Relaxed structures: Ti3GaC

Films of Ti3GaC with (100) faces were cut to different thicknesses. Each has the bulk's composition, and bare surfaces. Indices refer to the conventional cell of the ordered crystal (P4/mbm). On the cubic axes of the simpler crystal in which Ti and Ga aren't told apart, (100) is of the type {110}. The in-plane lattice was held at the bulk's, and all atoms relaxed.

Ti3GaC (P4/mbm), relaxed in PBEsol:
{"group": "P4/mbm", "cell": {"a": 5.797, "c": 4.15}, "sites": [["C", "2b", 0, 0, 0.5], ["Ga", "2d", 0, 0.5, 0], ["Ti", "2a", 0, 0, 0], ["Ti", "4h", 0.223, 0.723, 0.5]]}

The (100) surface of Ti3GaC (P4/mbm), 5.8 Å film, relaxed in r2SCAN:
10
Lattice="5.8308 0 0 0 4.1853 0 0 0 18.4841" pbc="T T F"
Ti 4.048 2.093 6.756
C 5.786 2.093 7.642
Ti 0.031 0 7.698
Ga 3.083 0 8.034
Ti 1.629 2.093 8.973
Ti 4.544 2.093 9.511
Ga 0.168 0 10.45
Ti 2.947 0 10.786
C 2.871 2.093 10.842
Ti 1.132 2.093 11.728

The (100) surface of Ti3GaC (P4/mbm), 5.8 Å film, relaxed in PBEsol:
10
Lattice="5.7965 0 0 0 4.1497 0 0 0 18.4841" pbc="T T F"
Ti 4.012 2.075 6.78
C 5.762 2.075 7.643
Ti 0.029 0 7.707
Ga 3.07 0 8.064
Ti 1.618 2.075 8.991
Ti 4.517 2.075 9.493
Ga 0.172 0 10.42
Ti 2.927 0 10.777
C 2.864 2.075 10.841
Ti 1.114 2.075 11.704

The (100) surface of Ti3GaC (P4/mbm), 8.7 Å film, relaxed in r2SCAN:
15
Lattice="5.8308 0 0 0 4.1853 0 0 0 21.3823" pbc="T T F"
Ti 4.147 2.093 6.725
C 0.046 2.093 7.607
Ti 0.085 0 7.88
Ga 3.109 0 7.944
Ti 1.66 2.093 8.984
Ti 4.571 2.093 9.414
Ga 0 0 10.691
Ti 2.915 0 10.691
C 2.915 2.093 10.691
Ti 1.26 2.093 11.968
Ti 4.171 2.093 12.399
Ga 2.722 0 13.438
Ti 5.746 0 13.502
C 5.785 2.093 13.776
Ti 1.683 2.093 14.658

The (100) surface of Ti3GaC (P4/mbm), 8.7 Å film, relaxed in PBEsol:
15
Lattice="5.7965 0 0 0 4.1497 0 0 0 21.3823" pbc="T T F"
Ti 4.107 2.075 6.745
C 0.044 2.075 7.612
Ti 0.065 0 7.904
Ga 3.08 0 7.975
Ti 1.631 2.075 9.013
Ti 4.535 2.075 9.407
Ga 0 0 10.691
Ti 2.898 0 10.691
C 2.898 2.075 10.691
Ti 1.262 2.075 11.975
Ti 4.165 2.075 12.37
Ga 2.717 0 13.407
Ti 5.731 0 13.478
C 5.752 2.075 13.77
Ti 1.69 2.075 14.637

The (100) surface of Ti3GaC (P4/mbm), 11.6 Å film, relaxed in r2SCAN:
20
Lattice="5.8308 0 0 0 4.1853 0 0 0 24.2806" pbc="T T F"
Ti 4.107 2.093 6.721
C 0.016 2.093 7.595
Ti 0.065 0 7.818
Ga 3.089 0 7.978
Ti 1.621 2.093 8.988
Ti 4.534 2.093 9.4
Ga 5.824 0 10.648
C 2.884 2.093 10.673
Ti 2.85 0 10.77
Ti 1.249 2.093 11.965
Ti 4.164 2.093 12.315
Ti 5.765 0 13.51
Ga 2.909 0 13.633
C 5.8 2.093 13.607
Ti 1.618 2.093 14.88
Ti 4.536 2.093 15.292
Ga 0.174 0 16.302
Ti 2.981 0 16.462
C 2.931 2.093 16.686
Ti 1.191 2.093 17.56

The (100) surface of Ti3GaC (P4/mbm), 11.6 Å film, relaxed in PBEsol:
20
Lattice="5.7965 0 0 0 4.1497 0 0 0 24.2806" pbc="T T F"
Ti 4.069 2.075 6.757
C 0.02 2.075 7.609
Ti 0.048 0 7.857
Ga 3.064 0 8.023
Ti 1.599 2.075 9.021
Ti 4.508 2.075 9.405
Ga 0 0 10.66
C 2.875 2.075 10.677
Ti 2.844 0 10.785
Ti 1.261 2.075 11.979
Ti 4.16 2.075 12.301
Ti 5.742 0 13.496
Ga 2.898 0 13.621
C 5.773 2.075 13.603
Ti 1.61 2.075 14.875
Ti 4.497 2.075 15.26
Ga 0.166 0 16.257
Ti 2.946 0 16.423
C 2.918 2.075 16.671
Ti 1.17 2.075 17.524
